CaGeSn2O6 (P4/mmm)

This crystal was derived from PbGeHf2O6 (P4/mmm; itself made from PbTiO3 by substitution) by replacing Hf by Ti, then replacing Ti by Sn, then replacing Pb by Ca.

Method
VASP relaxed the cell in PBEsol, with PBE PAW potentials (O, Ca_sv, Ge_d, Sn_d), a 520 eV cutoff, Gaussian smearing of 0.02 eV. That geometry also served for the hybrid HSE06@PBE (GPAW) and r2SCAN (VASP). A copy was also relaxed with the machine-learned potential MACE-MPA-0.

Computing times, on virtual CPUs of a shared server
Method | k-points | One run
PBEsol (VASP) | 7×7×3 | not given
r2SCAN (VASP) | 7×7×3 | not given
HSE06@PBE (GPAW) | 4×4×2 | 2.9 min on 4 CPUs
MACE-MPA-0 | n/a | under 1 s on 1 CPU
One run is the wall time to compute the 10-atom cell from scratch, at fixed geometry with those k-points, plus any analysis of its bands, orbitals and charges, which differs between methods.

A machine-learned potential finds that this structure, once disturbed, distorts and gains at least 245 meV per atom.

Structure
Tetragonal, P4/mmm (No. 123), with a = 4.017 Å, c = 8.034 Å
O 4i (0, 1/2, 0.253), 1c (1/2, 1/2, 0), 1d (1/2, 1/2, 1/2)
Ge 1a (0, 0, 0)
Sn 2h (1/2, 1/2, 0.249)
Ca 1b (0, 0, 1/2)

Sn has 6 O at 2.00 to 2.01 Å.

Properties
Property | Method and value
Band gap (eV) | PBEsol gives 1.88, HSE06@PBE gives 3.74, r2SCAN gives 2.80
Formation energy (eV/atom) | PBEsol gives −1.639, MACE-MPA-0 gives −1.673
Volume per atom (Å³) | PBEsol gives 12.96, MACE-MPA-0 gives 13.36
Highest TO phonon at Γ (cm⁻¹) | PBEsol gives 790, MACE-MPA-0 gives 798

In PBEsol the gap is indirect; the valence edge is mainly O p; the conduction edge is mainly Sn s and O s.

Stability
At 0 K, PBEsol finds it unstable, with imaginary vibration at the zone centre (down to 218i cm⁻¹).